Crystal record: SrCaPt6O8 (Pm-3)

This crystal was built from CaPt3O4 (Pm-3n) by replacing 50% of the Ca by Sr in an ordered pattern.

Method
Structure relaxed by PBE in the program Quantum ESPRESSO. Relaxed separately: the machine-learned potential MACE-MPA-0.

Computing times, on virtual CPUs of a shared server
Method | k-points | One run
PBE (Quantum ESPRESSO) | 5×5×5 | 2.4 min on 4 CPUs
r2SCAN (VASP) | 5×5×5 | not given
MACE-MPA-0 | n/a | under 1 s on 1 CPU
One run is the wall time to compute the 16-atom cell from scratch, at fixed geometry with those k-points, plus any analysis of its bands, orbitals and charges, which differs between methods.

The density of states is a broadened average over interpolated bands, and can be 20% or more from the value at the Fermi level itself.

Properties
Method | Formation energy (eV/atom) | Volume per atom (Å³) | Bulk modulus (GPa) | Density of states within 0.4 eV of E_F (states/eV per atom)
PBE | −1.044 | 12.75 | n/a | 0.22
MACE-MPA-0 | −1.176 | 12.70 | 182 | n/a

It has no band gap in PBE, and the states at the Fermi level are mainly Pt d.

Stability
At 0 K, MACE-MPA-0 finds no imaginary vibration at the zone centre. Its PBE energy of mixing from CaPt3O4 and SrPt3O4 in the Pm-3n structure is −6 meV/atom.

Structure
The crystal is cubic (Pm-3). Its primitive cell in extended XYZ format, in Å:
16
Lattice="5.8863 0 0 0 5.8863 0 0 0 5.8863" pbc="T T T"
O 1.508 1.508 1.508
O 1.508 4.378 1.508
O 1.508 1.508 4.378
O 1.508 4.378 4.378
O 4.378 1.508 1.508
O 4.378 1.508 4.378
O 4.378 4.378 1.508
O 4.378 4.378 4.378
Sr 0 0 0
Ca 2.943 2.943 2.943
Pt 0 2.943 1.486
Pt 0 2.943 4.4
Pt 1.486 0 2.943
Pt 2.943 1.486 0
Pt 2.943 4.4 0
Pt 4.4 0 2.943